Relaxed structures: Zr8N3O2

In Zr8N3O2, one Zr atom in 16 (next to 2 N and 2 O) was replaced by Sn or Hf. All runs used one cell of 26 atoms, in which the atoms and the lattice relaxed.

Zr8N3O2 (C2/m), relaxed in HSE06:
{"group": "C2/m", "cell": {"a": 10.442, "b": 6.515, "c": 5.596, "beta": 90.82}, "sites": [["N", "2a", 0, 0, 0], ["N", "4h", 0, 0.2473, 0.5], ["O", "4i", 0.2418, 0.5, 0.0053], ["Zr", "4i", 0.1201, 0.5, 0.6673], ["Zr", "4i", 0.1205, 0, 0.6721], ["Zr", "8j", 0.1245, 0.2438, 0.1691]]}

Zr8N3O2 (C2/m), relaxed in HSE12s:
{"group": "C2/m", "cell": {"a": 10.432, "b": 6.503, "c": 5.591, "beta": 90.8}, "sites": [["N", "2a", 0, 0, 0], ["N", "4h", 0, 0.2473, 0.5], ["O", "4i", 0.2419, 0.5, 0.0052], ["Zr", "4i", 0.1204, 0.5, 0.6671], ["Zr", "4i", 0.1205, 0, 0.6723], ["Zr", "8j", 0.1246, 0.2439, 0.1687]]}

Sn substituting for Zr (next to 2 N and 2 O) in Zr8N3O2 (C2/m), 1 in 16, relaxed in r2SCAN:
26
Lattice="-0.0314 -6.5999 -0.0315 -5.1145 3.2479 -5.5418 5.3892 -3.3012 -5.6932" pbc="T T T"
Zr -1.094 -3.333 -9.379
Zr -1.068 -0.052 -9.391
N 0.185 -5.028 -8.416
N 0.181 -1.674 -8.422
Zr 1.396 -6.631 -7.469
Zr 1.426 -3.344 -7.508
Zr 4.179 -8.29 -6.656
Zr -1.155 -5.065 -6.564
Zr 4.08 -4.931 -6.634
Zr -1.2 -1.726 -6.578
O 2.902 -6.829 -5.821
O 2.772 -3.005 -5.77
N 0.045 -0.156 -5.702
O -2.42 -3.38 -5.634
O -2.629 -0.031 -5.537
N -5.087 3.225 -5.526
Zr 1.4 -1.558 -4.696
Sn 1.43 -4.768 -4.566
Zr -3.845 -1.744 -4.59
Zr -3.843 1.636 -4.581
Zr -1.18 -0.046 -3.799
Zr -1.189 -3.345 -3.746
N -0.004 -4.988 -2.758
N 0.073 -1.643 -2.849
Zr 1.274 -6.617 -1.881
Zr 1.312 -3.294 -1.885

Sn substituting for Zr (next to 2 N and 2 O) in Zr8N3O2 (C2/m), 1 in 16, relaxed in PBEsol:
26
Lattice="-0.031 -6.5358 -0.0276 -5.0806 3.2195 -5.4932 5.3557 -3.2662 -5.6417" pbc="T T T"
Zr -1.085 -3.296 -9.295
Zr -1.052 -0.044 -9.312
N 0.177 -4.965 -8.35
N 0.182 -1.659 -8.345
Zr 1.379 -6.566 -7.394
Zr 1.415 -3.306 -7.441
Zr 4.147 -8.202 -6.594
Zr 4.056 -4.873 -6.583
Zr -1.147 -5.01 -6.506
Zr -1.198 -1.702 -6.524
O 2.886 -6.737 -5.766
O 2.757 -2.994 -5.717
O -2.406 -3.345 -5.577
N 0.052 -0.148 -5.641
O -2.606 -0.031 -5.493
N -5.055 3.199 -5.476
Zr 1.4 -1.543 -4.644
Sn 1.422 -4.73 -4.529
Zr -3.813 -1.727 -4.544
Zr -3.813 1.623 -4.539
Zr -1.165 -0.042 -3.765
Zr -1.172 -3.31 -3.713
N 0.067 -1.632 -2.816
N -0.002 -4.937 -2.729
Zr 1.259 -6.553 -1.856
Zr 1.297 -3.263 -1.865

Sn substituting for Zr (next to 2 N and 2 O) in Zr8N3O2 (C2/m), 1 in 16, relaxed in HSE06:
26
Lattice="-0.0319 -6.5785 -0.0303 -5.0897 3.2378 -5.5131 5.3682 -3.2891 -5.6673" pbc="T T T"
Zr -1.075 -3.318 -9.335
Zr -1.056 -0.052 -9.342
N 0.185 -5.011 -8.377
N 0.181 -1.667 -8.376
Zr 1.413 -3.332 -7.467
Zr 1.385 -6.606 -7.43
Zr 4.162 -8.265 -6.628
Zr 4.068 -4.906 -6.602
Zr -1.149 -5.052 -6.534
Zr -1.196 -1.717 -6.539
O 2.89 -6.811 -5.791
O 2.768 -2.996 -5.747
N 0.047 -0.148 -5.671
O -2.412 -3.373 -5.604
O -2.614 -0.028 -5.509
N -5.062 3.217 -5.496
Zr 1.395 -1.549 -4.675
Zr -3.826 -1.743 -4.564
Zr -3.822 1.637 -4.554
Sn 1.432 -4.753 -4.546
Zr -1.166 -0.047 -3.783
Zr -1.177 -3.331 -3.728
N 0.075 -1.639 -2.835
N 0 -4.97 -2.75
Zr 1.263 -6.597 -1.872
Zr 1.299 -3.287 -1.873

Hf substituting for Zr (next to 2 N and 2 O) in Zr8N3O2 (C2/m), 1 in 16, relaxed in r2SCAN:
26
Lattice="0.0025 -6.5258 0.0031 -5.1726 3.2676 -5.6344 5.3045 -3.2623 -5.6174" pbc="T T T"
Zr -1.171 -3.258 -9.369
Zr -1.168 0.004 -9.404
N 0.097 -4.906 -8.439
N 0.1 -1.611 -8.436
Zr 1.362 -6.525 -7.469
Zr 1.36 -3.259 -7.503
Zr 4.012 -8.19 -6.568
Zr -1.213 -4.92 -6.566
Zr 4.026 -4.857 -6.568
Zr -1.221 -1.586 -6.569
O 2.769 -6.498 -5.65
O -2.459 -3.261 -5.655
N 5.305 -9.782 -5.614
N 0.081 -6.513 -5.61
O 2.581 -3.3 -5.583
O -2.64 0.008 -5.6
Hf 1.339 -4.931 -4.673
Zr -3.881 -1.664 -4.683
Zr 1.36 -1.6 -4.676
Zr -3.886 1.67 -4.686
Zr -1.221 -3.26 -3.75
Zr -1.231 -0.001 -3.776
N 0.048 -4.915 -2.827
N 0.036 -1.612 -2.815
Zr 1.3 -3.265 -1.882
Zr 1.304 -6.524 -1.847

Hf substituting for Zr (next to 2 N and 2 O) in Zr8N3O2 (C2/m), 1 in 16, relaxed in PBEsol:
26
Lattice="0.002 -6.4658 0.0025 -5.144 3.2367 -5.5809 5.2687 -3.2323 -5.5587" pbc="T T T"
Zr -1.165 -3.228 -9.276
Zr -1.16 0.003 -9.314
N 0.092 -4.858 -8.355
N 0.093 -1.601 -8.353
Zr 1.343 -6.464 -7.393
Zr 1.343 -3.231 -7.429
Zr 3.981 -8.117 -6.502
Zr -1.215 -4.877 -6.504
Zr 3.99 -4.813 -6.502
Zr -1.22 -1.572 -6.506
N 5.269 -9.695 -5.556
N 0.075 -6.455 -5.557
O 2.749 -6.447 -5.591
O -2.447 -3.23 -5.598
O 2.564 -3.259 -5.531
O -2.627 0.006 -5.549
Hf 1.335 -4.884 -4.624
Zr -3.856 -1.65 -4.638
Zr 1.351 -1.584 -4.627
Zr -3.859 1.655 -4.639
Zr -1.212 -3.231 -3.712
Zr -1.219 -0.001 -3.741
N 0.043 -4.865 -2.796
N 0.034 -1.602 -2.786
Zr 1.287 -3.235 -1.863
Zr 1.287 -6.465 -1.825

Hf substituting for Zr (next to 2 N and 2 O) in Zr8N3O2 (C2/m), 1 in 16, relaxed in HSE06:
26
Lattice="0.0017 -6.509 0.0019 -5.1435 3.2575 -5.6026 5.285 -3.2542 -5.5965" pbc="T T T"
Zr -1.144 0.003 -9.361
Zr -1.147 -3.252 -9.33
N 0.104 -4.895 -8.4
N 0.107 -1.609 -8.396
Zr 1.352 -3.252 -7.467
Zr 1.352 -6.51 -7.435
Zr 3.997 -8.175 -6.544
Zr -1.205 -4.913 -6.537
Zr 4.012 -4.841 -6.544
Zr -1.213 -1.58 -6.54
N 5.285 -9.758 -5.594
N 0.081 -6.503 -5.588
O 2.759 -6.484 -5.628
O -2.447 -3.255 -5.625
O 2.582 -3.284 -5.564
O -2.619 0.007 -5.573
Hf 1.34 -4.92 -4.651
Zr -3.856 -1.667 -4.655
Zr 1.361 -1.591 -4.653
Zr -3.862 1.668 -4.658
Zr -1.214 -0.002 -3.759
Zr -1.203 -3.253 -3.736
N 0.045 -4.903 -2.808
N 0.038 -1.608 -2.803
Zr 1.284 -3.256 -1.869
Zr 1.29 -6.507 -1.839

Hf substituting for Zr (next to 2 N and 2 O) in Zr8N3O2 (C2/m), 1 in 16, relaxed in HSE12s:
26
Lattice="0.0019 -6.4978 0.0018 -5.1401 3.252 -5.5983 5.279 -3.2489 -5.5899" pbc="T T T"
Zr -1.145 0.003 -9.353
Zr -1.149 -3.247 -9.319
N 0.102 -4.887 -8.392
N 0.105 -1.606 -8.388
Zr 1.351 -3.246 -7.461
Zr 1.35 -6.499 -7.426
Zr 3.991 -8.161 -6.535
Zr -1.207 -4.905 -6.529
Zr 4.005 -4.834 -6.535
Zr -1.214 -1.578 -6.532
N 5.279 -9.741 -5.588
N 0.08 -6.491 -5.583
O 2.754 -6.474 -5.621
O 2.58 -3.278 -5.559
O -2.448 -3.249 -5.62
O -2.617 0.006 -5.569
Zr -3.852 -1.663 -4.654
Zr 1.36 -1.588 -4.65
Zr -3.858 1.665 -4.657
Hf 1.341 -4.911 -4.649
Zr -1.213 -0.002 -3.757
Zr -1.205 -3.248 -3.731
N 0.044 -4.894 -2.806
N 0.037 -1.606 -2.8
Zr 1.285 -3.25 -1.869
Zr 1.288 -6.496 -1.835
